Relaxed structures: La6GdSe8

Biaxial strain was applied to La6GdSe8 in the (001) plane. Positive strain is tensile. Indices refer to the conventional cell of the ordered crystal (Fm-3m). The atoms and the rest of the lattice relaxed, so that the only stress is the imposed one.

La6GdSe8 (Fm-3m), -1.2% biaxial strain in the (001) plane, spin-polarized, relaxed in PBEsol:
{"group": "I4/mmm", "cell": {"a": 8.373, "c": 12.017}, "sites": [["Gd", "2a", 0, 0, 0], ["La", "4c", 0, 0.5, 0], ["La", "8f", 0.25, 0.25, 0.25], ["Se", "4d", 0, 0.5, 0.25], ["Se", "4e", 0, 0, 0.2431], ["Se", "8h", 0.246, 0.246, 0]]}

La6GdSe8 (Fm-3m), -1.2% biaxial strain in the (001) plane, spin-polarized, relaxed in r2SCAN:
{"group": "I4/mmm", "cell": {"a": 8.491, "c": 12.191}, "sites": [["Gd", "2a", 0, 0, 0], ["La", "4c", 0, 0.5, 0], ["La", "8f", 0.25, 0.25, 0.25], ["Se", "4d", 0, 0.5, 0.25], ["Se", "4e", 0, 0, 0.2417], ["Se", "8h", 0.2446, 0.2446, 0]]}

La6GdSe8 (Fm-3m), -1.2% biaxial strain in the (001) plane, spin-polarized, relaxed in HSE06:
{"group": "I4/mmm", "cell": {"a": 8.457, "c": 12.142}, "sites": [["Gd", "2a", 0, 0, 0], ["La", "4c", 0, 0.5, 0], ["La", "8f", 0.25, 0.25, 0.25], ["Se", "4d", 0, 0.5, 0.25], ["Se", "4e", 0, 0, 0.2422], ["Se", "8h", 0.2452, 0.2452, 0]]}

La6GdSe8 (Fm-3m), -2.4% biaxial strain in the (001) plane, spin-polarized, relaxed in PBEsol:
{"group": "I4/mmm", "cell": {"a": 8.271, "c": 12.051}, "sites": [["Gd", "2a", 0, 0, 0], ["La", "4c", 0, 0.5, 0], ["La", "8f", 0.25, 0.25, 0.25], ["Se", "4d", 0, 0.5, 0.25], ["Se", "4e", 0, 0, 0.2422], ["Se", "8h", 0.2483, 0.2483, 0]]}

La6GdSe8 (Fm-3m), -2.4% biaxial strain in the (001) plane, spin-polarized, relaxed in r2SCAN:
{"group": "I4/mmm", "cell": {"a": 8.388, "c": 12.232}, "sites": [["Gd", "2a", 0, 0, 0], ["La", "4c", 0, 0.5, 0], ["La", "8f", 0.25, 0.25, 0.25], ["Se", "4d", 0, 0.5, 0.25], ["Se", "4e", 0, 0, 0.2407], ["Se", "8h", 0.2468, 0.2468, 0]]}

La6GdSe8 (Fm-3m), -2.4% biaxial strain in the (001) plane, spin-polarized, relaxed in HSE06:
{"group": "I4/mmm", "cell": {"a": 8.354, "c": 12.181}, "sites": [["Gd", "2a", 0, 0, 0], ["La", "4c", 0, 0.5, 0], ["La", "8f", 0.25, 0.25, 0.25], ["Se", "4d", 0, 0.5, 0.25], ["Se", "4e", 0, 0, 0.2414], ["Se", "8h", 0.2476, 0.2476, 0]]}

La6GdSe8 (Fm-3m), -3.6% biaxial strain in the (001) plane, spin-polarized, relaxed in PBEsol:
{"group": "I4/mmm", "cell": {"a": 8.169, "c": 12.085}, "sites": [["Gd", "2a", 0, 0, 0], ["La", "4c", 0, 0.5, 0], ["La", "8f", 0.25, 0.25, 0.25], ["Se", "4d", 0, 0.5, 0.25], ["Se", "4e", 0, 0, 0.2411], ["Se", "8h", 0.2494, 0.2494, 0.5]]}

La6GdSe8 (Fm-3m), -3.6% biaxial strain in the (001) plane, spin-polarized, relaxed in r2SCAN:
{"group": "I4/mmm", "cell": {"a": 8.284, "c": 12.273}, "sites": [["Gd", "2a", 0, 0, 0], ["La", "4c", 0, 0.5, 0], ["La", "8f", 0.25, 0.25, 0.25], ["Se", "4d", 0, 0.5, 0.25], ["Se", "4e", 0, 0, 0.2396], ["Se", "8h", 0.2491, 0.2491, 0]]}

La6GdSe8 (Fm-3m), -3.6% biaxial strain in the (001) plane, spin-polarized, relaxed in HSE06:
{"group": "I4/mmm", "cell": {"a": 8.251, "c": 12.22}, "sites": [["Gd", "2a", 0, 0, 0], ["La", "4c", 0, 0.5, 0], ["La", "8f", 0.25, 0.25, 0.25], ["Se", "4d", 0, 0.5, 0.25], ["Se", "4e", 0, 0, 0.2404], ["Se", "8h", 0.2499, 0.2499, 0]]}

La6GdSe8 (Fm-3m), -3.6% biaxial strain in the (001) plane, other dimensions held, spin-polarized, relaxed in PBEsol:
{"group": "I4/mmm", "cell": {"a": 8.169, "c": 11.984}, "sites": [["Gd", "2a", 0, 0, 0], ["La", "4c", 0, 0.5, 0], ["La", "8f", 0.25, 0.25, 0.25], ["Se", "4d", 0, 0.5, 0.25], ["Se", "4e", 0, 0, 0.2427], ["Se", "8h", 0.2494, 0.2494, 0.5]]}

La6GdSe8 (Fm-3m), -3.6% biaxial strain in the (001) plane, other dimensions held, spin-polarized, relaxed in r2SCAN:
{"group": "I4/mmm", "cell": {"a": 8.284, "c": 12.154}, "sites": [["Gd", "2a", 0, 0, 0], ["La", "4c", 0, 0.5, 0], ["La", "8f", 0.25, 0.25, 0.25], ["Se", "4d", 0, 0.5, 0.25], ["Se", "4e", 0, 0, 0.2415], ["Se", "8h", 0.2491, 0.2491, 0]]}

La6GdSe8 (Fm-3m), -3.6% biaxial strain in the (001) plane, other dimensions held, spin-polarized, relaxed in HSE06:
{"group": "I4/mmm", "cell": {"a": 8.251, "c": 12.105}, "sites": [["Gd", "2a", 0, 0, 0], ["La", "4c", 0, 0.5, 0], ["La", "8f", 0.25, 0.25, 0.25], ["Se", "4d", 0, 0.5, 0.25], ["Se", "4e", 0, 0, 0.2422], ["Se", "8h", 0.25, 0.25, 0]]}
